Crystal record: Zn5STe4 (Imm2)

The starting structure is a calculated one, made by putting other elements into a structure from the Materials Project or the Crystallography Open Database and relaxing it with the learned potential PET-OMat.

How was it computed?
HSE06: hybrid DFT (our DFT code), gave the structure
r2SCAN: meta-GGA DFT (our DFT code), relaxed for itself

Computing times, on virtual CPUs of a shared AMD EPYC server
Method | k-points | One run
HSE06 (our DFT code) | 6×6×6 | 86 s on 8 CPUs
r2SCAN (our DFT code) | 6×6×6 | 2.6 min on 1 CPU
r2SCAN+SOC (our DFT code) | 6×6×6 | 1.7 min on 4 CPUs
One run is the wall time to compute the 10-atom cell from scratch, at fixed geometry with those k-points, plus any analysis of its bands, orbitals and charges, which differs between methods.

Spin-orbit coupling is left out of the properties listed below, though the crystal holds Te. The formation energy's elemental references include the S8 molecule.

Where are the atoms?
The crystal is orthorhombic (Imm2). Its primitive cell in JSON:
{"lattice_angstrom": [[-4.2488, 0.0, 0.0], [0.0, 0.0, -5.9753], [2.1244, -10.6362, -2.9876]], "species": ["S", "Zn", "Zn", "Zn", "Zn", "Zn", "Te", "Te", "Te", "Te"], "fractional": [[0.5, 0.7904, 0.0], [0.0, 0.0001, 0.0], [0.7994, 0.2505, 0.5987], [0.2006, 0.8492, 0.4013], [0.5889, 0.4629, 0.1778], [0.4111, 0.6408, 0.8222], [0.9046, 0.3833, 0.8093], [0.0954, 0.1926, 0.1907], [0.6954, 0.5946, 0.3909], [0.3046, 0.9855, 0.6091]]}

What is known of its stability?
At 0 K, PBEsol in our DFT code finds no imaginary vibration at the zone centre.

What does the calculation predict?
Band gap (eV): HSE06 gives 1.87, r2SCAN gives 1.47
Formation energy (eV/atom): HSE06 gives −0.659, r2SCAN gives −0.620
Volume per atom (Å³): HSE06 gives 27.00, r2SCAN gives 26.57
Harmonic-mean electron mass (m_e): r2SCAN gives 0.137

In HSE06 the gap is nearly direct. vdW-DF2 typically makes a semiconductor's gap 1.0 eV too narrow. VdW-DF2 in the program VASP disagrees on the band gap, giving 0.70 eV. Local-orbital LDA in the program CP2K disagrees on the band gap, giving 0.78 eV.